Relaxed structures: InGaTe2

One point defect at a time was put into InGaTe2: In-on-Ga antisite (site 1 of 2); In vacancy (site 2 of 2); O interstitial. The perfect cell has 24 atoms. Its lattice was held, and the atoms relaxed.

InGaTe2 (P2/m), relaxed in PBE (VASP):
{"group": "P2/m", "cell": {"a": 7.412, "b": 4.406, "c": 10.505, "beta": 90.49}, "sites": [["Ga", "1a", 0, 0, 0], ["Ga", "2n", 0.1656, 0.5, 0.3404], ["In", "1e", 0.5, 0.5, 0], ["In", "2m", 0.3321, 0, 0.6726], ["Te", "1c", 0, 0, 0.5], ["Te", "1h", 0.5, 0.5, 0.5], ["Te", "2m", 0.3247, 0, 0.1679], ["Te", "2n", 0.1567, 0.5, 0.836]]}

A neutral In-on-Ga antisite (site 1 of 2) in InGaTe2 (P2/m), 24-atom cell, relaxed in PBE (VASP):
{"group": "C2/m", "cell": {"a": 14.824, "b": 8.813, "c": 12.805, "beta": 124.88}, "sites": [["Ga", "2b", 0, 0.5, 0], ["Ga", "8j", 0.0877, 0.2521, 0.3406], ["In", "2a", 0, 0, 0], ["In", "4e", 0.25, 0.25, 0], ["In", "4i", 0.1664, 0, 0.6641], ["In", "4i", 0.17, 0.5, 0.6739], ["Te", "4h", 0, 0.2521, 0.5], ["Te", "4i", 0.079, 0.5, 0.8335], ["Te", "4i", 0.0801, 0, 0.8294], ["Te", "4i", 0.2498, 0, 0.4977], ["Te", "8j", 0.1629, 0.2544, 0.1661]]}

A neutral In vacancy (site 2 of 2) in InGaTe2 (P2/m), 24-atom cell, relaxed in PBE (VASP):
{"group": "C2/m", "cell": {"a": 14.824, "b": 8.813, "c": 12.805, "beta": 124.88}, "sites": [["Ga", "4e", 0.25, 0.25, 0], ["Ga", "4i", 0.159, 0.5, 0.6518], ["Ga", "4i", 0.1725, 0, 0.6842], ["In", "2b", 0, 0.5, 0], ["In", "8j", 0.0799, 0.2455, 0.3258], ["Te", "4h", 0, 0.2407, 0.5], ["Te", "4i", 0.0884, 0, 0.8358], ["Te", "4i", 0.0885, 0.5, 0.8335], ["Te", "4i", 0.2492, 0, 0.503], ["Te", "8j", 0.178, 0.2572, 0.1748]]}

A neutral O interstitial in InGaTe2 (P2/m), 24-atom cell, relaxed in PBE (VASP):
25
Lattice="-7.4119 4.4065 -0.0316 7.4119 4.4065 0.0316 -0.0447 -4.4065 -10.5047" pbc="T T T"
Te 1.089 -2.284 -8.839
Te 4.908 0.008 -8.807
Te 1.082 2.182 -8.751
Te -2.415 0.057 -8.731
Ga 5.894 2.192 -7.184
In 2.41 -0.099 -7.103
In -4.981 -0.028 -7.134
Ga -1.085 2.477 -6.742
Te -0.03 -0.543 -5.285
O -0.03 1.523 -5.285
Te -3.644 2.146 -5.289
Te 3.584 2.146 -5.281
Te -0.03 4.775 -5.285
Ga 1.025 2.477 -3.828
In -2.49 4.379 -3.468
Ga -5.954 2.192 -3.386
In 4.942 4.307 -3.435
Te -5.056 4.464 -1.871
Te -1.142 2.182 -1.819
Te 2.444 4.415 -1.732
Te -1.149 6.529 -1.731
In 3.698 2.187 -0.017
In -3.713 2.269 -0.049
Ga -0.001 4.345 -0.028
Ga -0.014 8.751 -0.037
